Relaxed structures: Hf2Rh2Au

Films of Hf2Rh2Au were cut with (100) or (101) faces. Each has the bulk's composition, and bare surfaces. Indices refer to the conventional cell of the ordered crystal (P4/mbm). The in-plane lattice was held at the bulk's, and all atoms relaxed.

The (100) surface of Hf2Rh2Au (P4/mbm), 11.0 Å film, relaxed in r2SCAN:
15
Lattice="7.4156 0 0 0 3.2032 0 0 0 22.7774" pbc="T T F"
Rh 1.029 1.602 6.323
Hf 6.412 0 6.796
Au 4.232 1.602 7.821
Hf 1.857 0 8.343
Rh 7.027 1.602 8.762
Hf 5.068 0 10.217
Rh 2.725 1.602 10.345
Au 0 1.602 11.389
Rh 4.69 1.602 12.432
Hf 2.348 0 12.56
Rh 0.388 1.602 14.015
Hf 5.558 0 14.434
Au 3.184 1.602 14.956
Hf 1.004 0 15.982
Rh 6.387 1.602 16.455

The (101) surface of Hf2Rh2Au (P4/mbm), 10.3 Å film, relaxed in r2SCAN:
35
Lattice="7.4156 0 0 0 8.0778 0 0 0 22.76" pbc="T T F"
Hf 6.27 2.222 6.657
Rh 2.666 6.703 6.866
Au 7.364 7.44 7.19
Rh 4.697 0.451 7.309
Hf 1.144 4.724 7.564
Rh 1.099 1.959 7.812
Hf 4.976 5.831 8.023
Au 3.736 2.845 8.387
Rh 6.439 3.67 8.742
Hf 2.515 8.023 9.008
Hf 6.183 0.889 9.398
Rh 2.718 5.283 9.479
Au 0.002 6.116 9.977
Hf 1.308 3.115 10.279
Rh 4.706 7.035 10.418
Hf 4.93 4.38 10.846
Rh 0.963 0.497 11.071
Au 3.708 1.472 11.38
Rh 6.452 2.447 11.689
Hf 2.485 6.642 11.914
Rh 2.71 3.988 12.342
Hf 6.107 7.907 12.481
Au 7.414 4.907 12.783
Rh 4.698 5.74 13.281
Hf 1.233 2.055 13.362
Hf 4.9 2.999 13.752
Rh 0.977 7.352 14.018
Au 3.68 0.1 14.373
Hf 2.44 5.191 14.737
Rh 6.317 0.985 14.948
Hf 6.271 6.298 15.196
Rh 2.719 2.493 15.451
Au 0.052 3.583 15.57
Rh 4.749 4.319 15.894
Hf 1.145 0.723 16.103

The (101) surface of Hf2Rh2Au (P4/mbm), 10.3 Å film, relaxed in PBEsol:
35
Lattice="7.3539 0 0 0 8.0187 0 0 0 22.76" pbc="T T F"
Hf 6.22 2.208 6.666
Rh 2.64 6.679 6.877
Au 7.303 7.396 7.229
Rh 4.635 0.45 7.33
Hf 1.138 4.7 7.562
Rh 1.112 1.944 7.802
Hf 4.942 5.79 8.025
Au 3.721 2.831 8.423
Rh 6.401 3.634 8.76
Hf 2.471 7.973 9.026
Hf 6.134 0.888 9.402
Rh 2.7 5.252 9.48
Au 0.004 6.067 9.987
Hf 1.316 3.092 10.272
Rh 4.665 6.99 10.415
Hf 4.892 4.355 10.846
Rh 0.944 0.489 11.092
Au 3.677 1.461 11.38
Rh 6.41 2.434 11.669
Hf 2.462 6.587 11.914
Rh 2.688 3.952 12.345
Hf 6.038 7.849 12.488
Au 7.35 4.874 12.773
Rh 4.654 5.69 13.28
Hf 1.22 2.035 13.358
Hf 4.883 2.968 13.734
Rh 0.953 7.307 14
Au 3.633 0.092 14.337
Hf 2.412 5.152 14.735
Rh 6.242 0.979 14.958
Hf 6.216 6.242 15.198
Rh 2.719 2.473 15.43
Au 0.051 3.545 15.531
Rh 4.714 4.263 15.883
Hf 1.133 0.715 16.094
